Magnetic moments of Ag5HgVO6 (P-31c)

The starting structure is that of Ag5HgSbO6 (P-31c), with Sb replaced by V.

Method
VASP relaxed the atoms and the lattice in PBE+U, with PBE PAW potentials (O, V_pv, Ag, Hg), a 520 eV cutoff, Gaussian smearing of 0.05 eV, U = 3.25 eV on V d and 5×5×2 k-points along the computed cell's own vectors. r2SCAN was run once at that geometry, with no U, from the same starting spins. The spins are collinear and spin–orbit coupling is left out, so no moment has an orbital part. An atom's moment is the part within a sphere round it, so the atoms' moments needn't add up to the cell's.

Computing times, on virtual CPUs of a shared Intel Xeon server
Method | k-points | Work | Runs | Total CPU time
PBE+U (VASP) | 5×5×2 | 1 cell of 26 atoms, relaxed | 3 | 1.9 h
r2SCAN (VASP) | 5×5×2 | 1 cell of 26 atoms, fixed geometry | 1 | 94 min
A total includes any relaxation, mostly from another method's geometry, and further runs for band edges, spin states, other properties or references, whose cells and meshes can differ.

A machine-learned potential finds that the relaxed structure, once disturbed, distorts and gains about 13 meV per atom or more. The PBE+U formation energy is against the pure elements, each relaxed by the same method but with no U on V. It includes the fitted corrections of Wang et al. (2021) that the Materials Project uses: −0.687 eV for each O and −1.700 eV for each V. In a test on known compounds, such values lay typically 0.05 eV per atom from measured enthalpies, and over 0.18 in one case of ten. It doesn't show whether the crystal is stable against other compounds.

Structure
The crystal is trigonal (P-31c). Its 26-atom cell in POSCAR format:
Ag5HgVO6
1.0
5.9107 0 0
-2.9553 5.1188 0
0 0 12.3132
O V Ag Hg
12 2 10 2
Direct
0.5924 0.6507 0.84
0.0584 0.4076 0.84
0.3493 0.9416 0.84
0.9416 0.3493 0.34
0.4076 0.0584 0.34
0.6507 0.5924 0.34
0.4076 0.3493 0.16
0.9416 0.5924 0.16
0.6507 0.0584 0.16
0.0584 0.6507 0.66
0.5924 0.9416 0.66
0.3493 0.4076 0.66
0.3333 0.6667 0.75
0.6667 0.3333 0.25
0 0 0.8805
0 0 0.3805
0 0 0.1195
0 0 0.6195
0.5 0.5 0
0 0.5 0
0.5 0 0
0 0.5 0.5
0.5 0 0.5
0.5 0.5 0.5
0.6667 0.3333 0.75
0.3333 0.6667 0.25

Spin moments in μB, in the same order of atoms:
PBE+U: 0.00 0.00 0.00 0.00 0.00 0.00 0.00 0.00 0.00 0.00 0.00 0.00 0.00 0.00 0.00 0.00 0.00 0.00 0.00 0.00 0.00 0.00 0.00 0.00 0.00 0.00
r2SCAN: 0.00 0.00 0.00 0.00 0.00 0.00 0.00 0.00 0.00 0.00 0.00 0.00 0.00 0.00 0.00 0.00 0.00 0.00 0.00 0.00 0.00 0.00 0.00 0.00 0.00 0.00

Results
Net spin moment of the 26-atom cell: PBE+U gives 0.00 μB, r2SCAN gives 0.00 μB
Formation energy: PBE+U gives −0.843 eV/atom
Volume: PBE+U gives 14.33 Å³ per atom

In PBE+U the state given has no atom with a moment of 0.1 μB or more, and a gap at the computed k-points. Its spins started with sizes of 3 μB on V. The crystal was first relaxed from a start with parallel spins, and one other pattern of signs was then tried at that geometry. That ended with much the same moments as the first. An order that wasn't tried may lie lower. The relaxation kept the symmetry of the atoms and their starting spins. Any distortions of under 0.02 Å were then averaged out.